AuCuInBi (P3m1)

This crystal was derived from AuCuSnBi (P3m1; itself made from SnCu by substitution) by replacing Sn by In.

Structure relaxed by PBEsol in the program VASP. Relaxed separately: the machine-learned potential PET-OMat-S.

Computing times, on virtual CPUs of a shared server
Method | k-points | One run
PBEsol (VASP) | 9×9×7 | 62 s on 1 CPU
PET-OMat-S | n/a | under 1 s on 1 CPU
One run is the wall time to compute the 4-atom cell from scratch, at fixed geometry with those k-points, plus any analysis of its bands, orbitals and charges, which differs between methods.

The plasma energy is the unscreened one, from the bands' slopes on the Fermi surface, which was sampled on a fine grid of its own, and not on the k-mesh. It is not the plasmon's energy, which is shifted by transitions between bands. Among metals that have been measured, Drude fits to optical data mostly come within 10% of such values for simple and noble metals. They are up to about 40% lower for transition metals and their compounds, and lower still for strongly correlated ones. The mean over directions is a root mean square. Spin-orbit coupling can matter with Au and Bi: in tests on metals with 5d elements, it lowered the plasma energy by 5% typically and 17% at most. The product ρλ of resistivity and mean free path follows from the Fermi surface alone, which was sampled on a fine grid of its own, and not on the k-mesh. It assumes one mean free path λ for all electrons, and gives neither ρ nor λ by itself. The smaller it is, the less resistivity a thin film's or wire's surfaces add. As a guide to real films it is rough: among metals that have been measured, fits to resistivity against thickness match it for some, and are larger for most, at times tenfold. The mean over directions is a harmonic one. Spin-orbit coupling can matter with Au and Bi: in tests on W and Pt, it raised ρλ by 10 to 25%.

data_AuCuInBi
_symmetry_space_group_name_H-M 'P3m1'
_symmetry_Int_Tables_number 156
_cell_length_a 4.327
_cell_length_b 4.327
_cell_length_c 5.277
_cell_angle_alpha 90
_cell_angle_beta 90
_cell_angle_gamma 120
loop_
_atom_site_label
_atom_site_fract_x
_atom_site_fract_y
_atom_site_fract_z
Cu1 0 0 0.9995
In1 0.6667 0.3333 0.7644
Au1 0 0 0.5109
Bi1 0.3333 0.6667 0.2252

At 0 K, PBEsol finds no imaginary vibration at the zone centre.

Property | PBEsol | PET-OMat-S
Formation energy (eV/atom) | −0.063 | −0.049
Volume per atom (Å³) | 21.39 | 22.60
Drude plasma energy (mean over directions), in eV | 7.00 | n/a
Resistivity times mean free path, ρλ (mean over directions), in 10⁻¹⁶ Ω m² | 11.27 | n/a

It has no band gap in PBEsol.